Relaxed structures: Ti2Sn

In Ti2Sn, every Sn atom was replaced by Al, Ga or In. Each began in the structure of Ti2Sn, and the atoms and the lattice relaxed within its symmetry.

Ti2Sn (P63/mmc), relaxed in MS2 (VASP):
{"group": "P6_3/mmc", "cell": {"a": 4.71, "c": 5.6}, "sites": [["Sn", "2d", "1/3", "2/3", 0.75], ["Ti", "2a", 0, 0, 0], ["Ti", "2c", "1/3", "2/3", 0.25]]}

Ti2Sn (P63/mmc), relaxed in rMS-RPBEl (VASP):
{"group": "P6_3/mmc", "cell": {"a": 4.742, "c": 5.628}, "sites": [["Sn", "2d", "1/3", "2/3", 0.75], ["Ti", "2a", 0, 0, 0], ["Ti", "2c", "1/3", "2/3", 0.25]]}

Ti2Al (P63/mmc), relaxed in LDA (Quantum ESPRESSO):
{"group": "P6_3/mmc", "cell": {"a": 4.48, "c": 5.382}, "sites": [["Al", "2d", "1/3", "2/3", 0.75], ["Ti", "2a", 0, 0, 0], ["Ti", "2c", "1/3", "2/3", 0.25]]}

Ti2Al (P63/mmc), relaxed in MS2 (VASP):
{"group": "P6_3/mmc", "cell": {"a": 4.528, "c": 5.532}, "sites": [["Al", "2d", "1/3", "2/3", 0.75], ["Ti", "2a", 0, 0, 0], ["Ti", "2c", "1/3", "2/3", 0.25]]}

Ti2Al (P63/mmc), relaxed in rMS-RPBEl (VASP):
{"group": "P6_3/mmc", "cell": {"a": 4.566, "c": 5.55}, "sites": [["Al", "2d", "1/3", "2/3", 0.75], ["Ti", "2a", 0, 0, 0], ["Ti", "2c", "1/3", "2/3", 0.25]]}

Ti2Ga (P63/mmc), relaxed in r2SCAN (VASP):
{"group": "P6_3/mmc", "cell": {"a": 4.504, "c": 5.458}, "sites": [["Ga", "2d", "1/3", "2/3", 0.75], ["Ti", "2a", 0, 0, 0], ["Ti", "2c", "1/3", "2/3", 0.25]]}

Ti2Ga (P63/mmc), relaxed in MS2 (VASP):
{"group": "P6_3/mmc", "cell": {"a": 4.49, "c": 5.446}, "sites": [["Ga", "2d", "1/3", "2/3", 0.75], ["Ti", "2a", 0, 0, 0], ["Ti", "2c", "1/3", "2/3", 0.25]]}

Ti2Ga (P63/mmc), relaxed in rMS-RPBEl (VASP):
{"group": "P6_3/mmc", "cell": {"a": 4.529, "c": 5.48}, "sites": [["Ga", "2d", "1/3", "2/3", 0.75], ["Ti", "2a", 0, 0, 0], ["Ti", "2c", "1/3", "2/3", 0.25]]}

Ti2In (P63/mmc), relaxed in LDA (Quantum ESPRESSO):
{"group": "P6_3/mmc", "cell": {"a": 4.647, "c": 5.531}, "sites": [["In", "2d", "1/3", "2/3", 0.75], ["Ti", "2a", 0, 0, 0], ["Ti", "2c", "1/3", "2/3", 0.25]]}

Ti2In (P63/mmc), relaxed in MS2 (VASP):
{"group": "P6_3/mmc", "cell": {"a": 4.712, "c": 5.656}, "sites": [["In", "2d", "1/3", "2/3", 0.75], ["Ti", "2a", 0, 0, 0], ["Ti", "2c", "1/3", "2/3", 0.25]]}

Ti2In (P63/mmc), relaxed in rMS-RPBEl (VASP):
{"group": "P6_3/mmc", "cell": {"a": 4.75, "c": 5.703}, "sites": [["In", "2d", "1/3", "2/3", 0.75], ["Ti", "2a", 0, 0, 0], ["Ti", "2c", "1/3", "2/3", 0.25]]}

Ti2Al (P63/mmc), held on the lattice of Ti2Sn, relaxed in r2SCAN (VASP):
{"group": "P6_3/mmc", "cell": {"a": 4.734, "c": 5.624}, "sites": [["Al", "2d", "1/3", "2/3", 0.75], ["Ti", "2a", 0, 0, 0], ["Ti", "2c", "1/3", "2/3", 0.25]]}

Ti2Al (P63/mmc), held on the lattice of Ti2Sn, relaxed in PBEsol (VASP):
{"group": "P6_3/mmc", "cell": {"a": 4.691, "c": 5.567}, "sites": [["Al", "2d", "1/3", "2/3", 0.75], ["Ti", "2a", 0, 0, 0], ["Ti", "2c", "1/3", "2/3", 0.25]]}

Ti2Al (P63/mmc), held on the lattice of Ti2Sn, relaxed in LDA (Quantum ESPRESSO):
{"group": "P6_3/mmc", "cell": {"a": 4.648, "c": 5.503}, "sites": [["Al", "2d", "1/3", "2/3", 0.75], ["Ti", "2a", 0, 0, 0], ["Ti", "2c", "1/3", "2/3", 0.25]]}

Ti2Al (P63/mmc), held on the lattice of Ti2Sn, relaxed in MS2 (VASP):
{"group": "P6_3/mmc", "cell": {"a": 4.71, "c": 5.6}, "sites": [["Al", "2d", "1/3", "2/3", 0.75], ["Ti", "2a", 0, 0, 0], ["Ti", "2c", "1/3", "2/3", 0.25]]}

Ti2Al (P63/mmc), held on the lattice of Ti2Sn, relaxed in rMS-RPBEl (VASP):
{"group": "P6_3/mmc", "cell": {"a": 4.742, "c": 5.628}, "sites": [["Al", "2d", "1/3", "2/3", 0.75], ["Ti", "2a", 0, 0, 0], ["Ti", "2c", "1/3", "2/3", 0.25]]}
